Crystal record: Cd4PbS3Se2 (Imm2)

Cd4PbS3Se2 was built from Cd4ZnS3Se2 (Imm2; itself made from CdS by substitution) by replacing Zn by Pb.

Our DFT code relaxed the cell in r2SCAN, with our DFT code's soft PAW datasets, plane waves to 500 eV, Gaussian smearing of 0.02 eV. That geometry also served for the hybrid HSE06 (our DFT code). A copy was also relaxed with PBEsol (our DFT code).

Computing times, on virtual CPUs of a shared AMD EPYC server
Method | k-points | One run
r2SCAN (our DFT code) | 6×6×6 | 2.8 min on 1 CPU
PBEsol (our DFT code) | 6×6×6 | 93 s on 1 CPU
MGGAC (VASP) | 6×6×6 | not given
r2SCAN0 (VASP) | 3×3×3 | not given
HSE06 (our DFT code) | 3×3×3 | 70 s on 2 CPUs
One run is the wall time to compute the 10-atom cell from scratch, at fixed geometry with those k-points, plus any analysis of its bands, orbitals and charges, which differs between methods.

Spin-orbit coupling is left out of the properties listed below, though the crystal holds Pb. The formation energy's elemental references include the S8 molecule.

Method | Band gap (eV) | Formation energy (eV/atom) | Volume per atom (Å³) | Harmonic-mean electron mass (m_e)
r2SCAN | 1.83 | −0.714 | 28.62 | 0.613
HSE06 | 2.26 | n/a | n/a | n/a
PBEsol | 1.45 | −0.534 | 27.88 | 0.694

In r2SCAN the gap is indirect; the valence edge is mainly S p; the conduction edge is mainly Cd s and S p. r2SCAN0 typically makes a semiconductor's gap 0.7 eV too wide. The hybrid r2SCAN0 in the program VASP disagrees on the band gap, giving 3.11 eV.

At 0 K, r2SCAN finds a vibration that is very soft or unstable.

The crystal is orthorhombic (Imm2). Its primitive cell in extended XYZ format, in Å:
10
Lattice="-4.2765 0 0 0 0 -6.1229 2.1383 -10.9285 -3.0615" pbc="T T T"
S 0 -2.358 -1.606
S -2.138 0 -4.24
S -2.138 -8.571 -4.668
Pb 0 0 -6.062
Se 0 -6.61 -7.732
Se -2.138 -4.319 -4.67
Cd -2.138 -6.513 -3.181
Cd 0 -4.416 -6.242
Cd -2.138 -2.253 -2.995
Cd 0 -8.675 -6.057